Relaxed structures: TiSn3S8

One point defect at a time was put into TiSn3S8: S vacancy (next to 2 Sn and 1 Ti); Ti interstitial; Sn interstitial. The perfect cell has 24 atoms. Its lattice was held, and the atoms relaxed.

A neutral S vacancy (next to 2 Sn and 1 Ti) in TiSn3S8 (R-3m), 24-atom cell, relaxed in r2SCAN (VASP):
23
Lattice="-7.3709 0 0 3.6855 -6.3834 0 3.6855 -2.1278 11.6589" pbc="T T T"
Sn 0.247 -6.313 0.032
Sn -2.061 -3.359 0.248
S -0.061 -4.183 1.427
S -4.054 -4.073 1.452
S -1.882 -1.158 1.633
S -5.354 -0.825 1.586
Ti -3.864 -2.017 2.856
S -2.006 -3.157 4.291
S 1.899 -3.135 4.349
S -0.003 -6.422 4.39
S 3.703 -6.437 4.403
Sn 3.69 -4.292 5.828
Sn -5.483 -1.075 5.834
Sn -1.881 -1.113 5.783
S -0.023 -2.309 7.248
S -3.693 -2.185 7.304
S -2.005 -5.451 7.427
S 2.015 -5.488 7.39
Ti 3.693 -6.856 8.567
S 5.481 -7.31 10.036
S 2.025 -7.381 10.173
S 0.46 -4.145 10.209
Sn -1.976 -4.946 11.424

A neutral S vacancy (next to 2 Sn and 1 Ti) in TiSn3S8 (R-3m), 24-atom cell, relaxed in PBEsol (GPAW):
23
Lattice="-7.3139 0 0 3.6569 -6.334 0 3.6569 -2.1113 11.4822" pbc="T T T"
Sn 0.278 -6.272 0.024
Sn -2.048 -3.358 0.257
S -0.04 -4.162 1.441
S -4.052 -4.067 1.453
S -1.847 -1.167 1.637
S -5.331 -0.798 1.558
Ti -3.851 -2.005 2.814
S -1.987 -3.125 4.184
S 3.679 -6.378 4.298
S -0.009 -6.343 4.296
S 1.865 -3.113 4.272
Sn 3.668 -4.247 5.742
Sn -1.868 -1.088 5.69
Sn -1.785 -7.385 5.755
S -0.033 -2.323 7.144
S -3.662 -2.149 7.228
S 1.994 -5.427 7.309
S -1.99 -5.386 7.352
Ti 3.649 -6.812 8.438
S 5.473 -7.248 9.846
S 1.992 -7.351 10.012
S 0.466 -4.127 10.018
Sn -1.951 -4.907 11.247

A neutral Sn interstitial in TiSn3S8 (R-3m), 24-atom cell, spin-polarized, relaxed in r2SCAN (VASP):
{"group": "C2/m", "cell": {"a": 12.767, "b": 7.371, "c": 12.411, "beta": 110.05}, "sites": [["S", "4i", 0.1165, 0, 0.3783], ["S", "4i", 0.1183, 0.5, 0.8784], ["S", "4i", 0.1232, 0.5, 0.3851], ["S", "4i", 0.1277, 0, 0.8761], ["S", "8j", 0.119, 0.264, 0.1227], ["S", "8j", 0.119, 0.2433, 0.6134], ["Sn", "2a", 0, 0, 0], ["Sn", "4i", 0.2458, 0, 0.7276], ["Sn", "8j", 0.003, 0.255, 0.744], ["Ti", "2b", 0, 0.5, 0], ["Ti", "2c", 0, 0, 0.5]]}

A neutral Sn interstitial in TiSn3S8 (R-3m), 24-atom cell, spin-polarized, relaxed in PBEsol (GPAW) (doubtful):
{"group": "C2/m", "cell": {"a": 12.668, "b": 7.314, "c": 12.234, "beta": 110.19}, "sites": [["S", "4i", 0.1182, 0, 0.3804], ["S", "4i", 0.1213, 0.5, 0.8818], ["S", "4i", 0.1233, 0.5, 0.3898], ["S", "4i", 0.1313, 0, 0.8779], ["S", "8j", 0.1195, 0.2468, 0.6104], ["S", "8j", 0.1202, 0.2655, 0.122], ["Sn", "2a", 0, 0, 0], ["Sn", "4i", 0.2458, 0, 0.7246], ["Sn", "8j", 0.0039, 0.2551, 0.7441], ["Ti", "2b", 0, 0.5, 0], ["Ti", "2c", 0, 0, 0.5]]}
